Relaxed structures: K3CO3F

One point defect at a time was put into K3CO3F: C vacancy; F vacancy. The perfect cell has 32 atoms. Its lattice was held, and the atoms relaxed.

K3CO3F (R-3c), relaxed in PBE (VASP):
{"group": "R-3c", "cell": {"a": 7.584, "c": 16.445}, "sites": [["C", "6a", 0, 0, 0.25], ["F", "6b", 0, 0, 0], ["K", "18e", 0, 0.4246, 0.75], ["O", "18e", 0, 0.1726, 0.25]]}

A neutral F vacancy in K3CO3F (R-3c), 32-atom cell, spin-polarized, relaxed in PBE (VASP):
{"group": "R-3", "cell": {"a": 7.584, "c": 32.889}, "sites": [["C", "6c", 0, 0, 0.1254], ["C", "6c", 0, 0, 0.3752], ["F", "3b", 0, 0, 0.5], ["F", "6c", 0, 0, 0.2489], ["K", "18f", 0.0003, 0.5777, 0.1256], ["K", "18f", 0.0059, 0.4238, 0.3762], ["O", "18f", 0, 0.1726, 0.1255], ["O", "18f", 0.0005, 0.1729, 0.6248]]}
